Relaxed structures from a DFT study of O on Te's site in MoTe2 (P63/mmc)

They can include metastable forms and reference structures, such as a clean host or a free molecule. Learned potentials proposed many of the starting structures, and made any amorphous part.

A periodic cell (Mo18OTe35, charge +1, net moment 1 μB), relaxed in DD-RSH-CAM:
54
Lattice="10.6266 0 0 5.3133 9.2029 0 0 0 14.1809" pbc="T T T"
Te 8.799 1.032 1.747
Te 10.585 4.141 1.743
Te 5.288 1.04 1.761
Te 3.519 4.123 1.761
Te 5.267 7.17 1.76
Te 8.838 7.172 1.764
Te 1.729 1.046 1.898
Te 7.056 4.114 1.89
Te 12.357 7.177 1.89
Mo 10.443 2.153 3.549
Mo 7.047 1.964 3.58
Mo 3.624 2.137 3.573
Mo 12.358 5.024 3.58
Mo 5.198 5.179 3.586
Mo 8.907 5.181 3.581
Mo 7.047 8.046 3.576
Mo 10.503 8.249 3.59
Mo 14.207 8.242 3.58
Te 1.702 1.061 5.069
Te 7.06 4.109 5.281
Te 12.362 7.173 5.279
Te 5.282 1.05 5.4
Te 8.818 1.046 5.39
Te 3.514 4.114 5.399
Te 10.585 4.112 5.401
Te 5.272 7.174 5.4
Te 8.829 7.168 5.407
O 1.597 1.131 6.884
Te 3.464 2.049 8.887
Te 7.107 2.048 8.89
Te 8.852 5.08 8.864
Te 12.35 5.074 8.877
Te 7.05 8.226 8.864
Te 14.16 8.229 8.883
Te 5.296 5.133 8.998
Te 10.592 8.167 8.954
Mo 1.826 0.965 10.717
Mo 8.794 1.004 10.711
Mo 5.29 1.101 10.65
Mo 3.441 4.053 10.693
Mo 7.164 4.051 10.687
Mo 8.746 7.117 10.674
Mo 12.445 7.125 10.664
Mo 5.305 7.31 10.693
Mo 10.591 4.251 10.764
Te 10.615 2.062 12.337
Te 5.3 5.137 12.377
Te 10.601 8.178 12.364
Te 3.525 2.029 12.492
Te 7.064 2.025 12.478
Te 8.804 5.149 12.541
Te 12.399 5.146 12.532
Te 7.086 8.196 12.516
Te 14.115 8.213 12.485
